Relaxed structures: Sc3FeGa3Ge2

Biaxial strain was applied to Sc3FeGa3Ge2 in the (10-10) plane. Positive strain is tensile. Indices refer to the conventional cell of the ordered crystal (P-62m). The atoms and the rest of the lattice relaxed, so that the only stress is the imposed one.

Sc3FeGa3Ge2 (P-62m), relaxed in PBEsol (GPAW):
{"group": "P-62m", "cell": {"a": 6.618, "c": 3.933}, "sites": [["Fe", "1a", 0, 0, 0], ["Ga", "3g", 0, 0.2331, 0.5], ["Ge", "2d", "1/3", "2/3", 0.5], ["Sc", "3f", 0, 0.5969, 0]]}

Sc3FeGa3Ge2 (P-62m), -2% biaxial strain in the (10-10) plane, relaxed in r2SCAN (VASP):
{"group": "Amm2", "cell": {"a": 3.88, "b": 11.68, "c": 6.52}, "sites": [["Fe", "2a", 0, 0, 0.9984], ["Ga", "2b", 0.5, 0, 0.7648], ["Ga", "4e", 0.5, 0.1155, 0.1167], ["Ge", "4e", 0.5, 0.1677, 0.4995], ["Sc", "2a", 0, 0, 0.4026], ["Sc", "4d", 0, 0.1992, 0.8009]]}

Sc3FeGa3Ge2 (P-62m), -2% biaxial strain in the (10-10) plane, relaxed in PBEsol (GPAW):
{"group": "Amm2", "cell": {"a": 3.854, "b": 11.637, "c": 6.486}, "sites": [["Fe", "2a", 0, 0, 0.9988], ["Ga", "2b", 0.5, 0, 0.7628], ["Ga", "4e", 0.5, 0.1165, 0.1167], ["Ge", "4e", 0.5, 0.1677, 0.5001], ["Sc", "2a", 0, 0, 0.4057], ["Sc", "4d", 0, 0.2011, 0.7996]]}

Sc3FeGa3Ge2 (P-62m), -1% biaxial strain in the (10-10) plane, relaxed in r2SCAN (VASP):
{"group": "Amm2", "cell": {"a": 3.92, "b": 11.601, "c": 6.586}, "sites": [["Fe", "2a", 0, 0, 0.9993], ["Ga", "2b", 0.5, 0, 0.7667], ["Ga", "4e", 0.5, 0.1157, 0.1162], ["Ge", "4e", 0.5, 0.1672, 0.4998], ["Sc", "2a", 0, 0, 0.4008], ["Sc", "4d", 0, 0.1994, 0.8007]]}

Sc3FeGa3Ge2 (P-62m), -1% biaxial strain in the (10-10) plane, relaxed in PBEsol (GPAW):
{"group": "Amm2", "cell": {"a": 3.894, "b": 11.549, "c": 6.552}, "sites": [["Fe", "2a", 0, 0, 0.9993], ["Ga", "2b", 0.5, 0, 0.7649], ["Ga", "4e", 0.5, 0.1165, 0.1166], ["Ge", "4e", 0.5, 0.1672, 0.5], ["Sc", "2a", 0, 0, 0.4045], ["Sc", "4d", 0, 0.2014, 0.799]]}

Sc3FeGa3Ge2 (P-62m), +1% biaxial strain in the (10-10) plane, relaxed in r2SCAN (VASP):
{"group": "Amm2", "cell": {"a": 3.999, "b": 11.445, "c": 6.719}, "sites": [["Fe", "2a", 0, 0, 0.0008], ["Ga", "2b", 0.5, 0, 0.7696], ["Ga", "4e", 0.5, 0.1161, 0.1156], ["Ge", "4e", 0.5, 0.1661, 0.5002], ["Sc", "2a", 0, 0, 0.3971], ["Sc", "4d", 0, 0.1996, 0.8005]]}

Sc3FeGa3Ge2 (P-62m), +1% biaxial strain in the (10-10) plane, relaxed in PBEsol (GPAW):
{"group": "Amm2", "cell": {"a": 3.972, "b": 11.38, "c": 6.684}, "sites": [["Fe", "2a", 0, 0, 0.0007], ["Ga", "2b", 0.5, 0, 0.7689], ["Ga", "4e", 0.5, 0.1167, 0.1165], ["Ge", "4e", 0.5, 0.166, 0.4999], ["Sc", "2a", 0, 0, 0.4015], ["Sc", "4d", 0, 0.2017, 0.798]]}

Sc3FeGa3Ge2 (P-62m), +2% biaxial strain in the (10-10) plane, relaxed in r2SCAN (VASP):
{"group": "Amm2", "cell": {"a": 4.039, "b": 11.368, "c": 6.786}, "sites": [["Fe", "2a", 0, 0, 0.0016], ["Ga", "2b", 0.5, 0, 0.7715], ["Ga", "4e", 0.5, 0.1163, 0.1152], ["Ge", "4e", 0.5, 0.1654, 0.5004], ["Sc", "2a", 0, 0, 0.3948], ["Sc", "4d", 0, 0.1995, 0.8005]]}

Sc3FeGa3Ge2 (P-62m), +2% biaxial strain in the (10-10) plane, relaxed in PBEsol (GPAW):
{"group": "Amm2", "cell": {"a": 4.012, "b": 11.3, "c": 6.75}, "sites": [["Fe", "2a", 0, 0, 0.0015], ["Ga", "2b", 0.5, 0, 0.7708], ["Ga", "4e", 0.5, 0.1168, 0.1165], ["Ge", "4e", 0.5, 0.1654, 0.4998], ["Sc", "2a", 0, 0, 0.3997], ["Sc", "4d", 0, 0.2017, 0.7977]]}

Sc3FeGa3Ge2 (P-62m), +2% biaxial strain in the (10-10) plane, other dimensions held, relaxed in r2SCAN (VASP):
{"group": "Amm2", "cell": {"a": 4.039, "b": 11.523, "c": 6.786}, "sites": [["Fe", "2a", 0, 0, 0.0009], ["Ga", "2b", 0.5, 0, 0.7708], ["Ga", "4e", 0.5, 0.1158, 0.115], ["Ge", "4e", 0.5, 0.1659, 0.5003], ["Sc", "2a", 0, 0, 0.3944], ["Sc", "4d", 0, 0.1986, 0.8016]]}

Sc3FeGa3Ge2 (P-62m), +2% biaxial strain in the (10-10) plane, other dimensions held, relaxed in PBEsol (GPAW):
{"group": "Amm2", "cell": {"a": 4.012, "b": 11.463, "c": 6.75}, "sites": [["Fe", "2a", 0, 0, 0.0008], ["Ga", "2b", 0.5, 0, 0.77], ["Ga", "4e", 0.5, 0.1164, 0.116], ["Ge", "4e", 0.5, 0.1659, 0.4999], ["Sc", "2a", 0, 0, 0.3995], ["Sc", "4d", 0, 0.2009, 0.7989]]}
